Crystal record: CaFe2Al3 (P4/mmm)

This crystal was built from MgRu2Al3 (P4/mmm) by replacing Mg by Ca, then replacing Ru by Fe.

The geometry is from r2SCAN (our DFT code, 500 eV cutoff) under symmetry constraints. Values from the hybrid HSE06 (our DFT code) and PBEsol (our DFT code) follow a separate relaxation.

Computing times, on virtual CPUs of a shared AMD EPYC server
Method | k-points | One run
r2SCAN (our DFT code) | 12×12×4 | 81 s on 1 CPU
r2SCAN (VASP) | 12×12×4 | not given
PBEsol (our DFT code) | 12×12×4 | 35 s on 1 CPU
r2SCAN+rVV10 (VASP) | 12×12×4 | not given
r2SCAN+SOC (VASP) | 12×12×4 | not given
TM (VASP) | 12×12×4 | not given
HISS (our DFT code) | 10×10×3 | 47 s on 6 CPUs
HSE06 (our DFT code) | 10×10×3 | 45 s on 6 CPUs
PBEsol+DMFT (w2dynamics) | 14×14×4 | not given
One run is the wall time to compute the 6-atom cell from scratch, at fixed geometry with those k-points, plus any analysis of its bands, orbitals and charges, which differs between methods. DMFT's k-points and times are for primitive cells, which can have fewer atoms, and one run covers its bands and all the iterations of its loop.

r2SCAN tends to overstate a metal's moments. HSE06 tends to make a metal's bands too wide and its moments too large, so a GGA is often nearer to measurement. Bulk CaFe2Al3 was computed with parallel spins. At its relaxed geometry under PBEsol, the lower of two antiparallel starts ends within 15 meV per magnetic atom, so the true order is left open. That test may not hold for r2SCAN, which finds much larger moments.

Property | r2SCAN | HSE06 | PBEsol
Formation energy (eV/atom) | −0.148 | −0.146 | −0.220
Spin moment per atom (μB) | 0.76 | 0.85 | 0.18
Volume per atom (Å³) | 16.26 | 16.73 | 14.87
Bulk modulus (GPa) | n/a | 75 | 104

It has no band gap in r2SCAN. It has none in HISS or HSE06 either. Dynamical mean-field theory (PBEsol+DMFT in w2dynamics; U = 6.6 eV and J = 0.82 eV on Fe d) describes the paramagnet at 600 K. Such results depend on U and J. The paramagnet is a metal whose quasiparticles are damped, so its mass enhancement is rough. It has a mass enhancement of 2.5 and unscreened d moments of up to 1.2 μB.

At 0 K, r2SCAN finds no imaginary vibration at the zone centre, though the machine-learned potential SevenNet-0 finds it unstable, with imaginary vibration in a supercell of 24 atoms (down to 84i cm⁻¹).

The crystal is tetragonal (P4/mmm). Its primitive cell in JSON:
{"lattice_angstrom": [[3.107, 0.0, 0.0], [0.0, 3.107, 0.0], [0.0, 0.0, 10.1087]], "species": ["Ca", "Al", "Al", "Al", "Fe", "Fe"], "fractional": [[0.0, 0.0, 0.0], [0.5, 0.5, 0.5], [0.5, 0.5, 0.2334], [0.5, 0.5, 0.7666], [0.0, 0.0, 0.372], [0.0, 0.0, 0.628]]}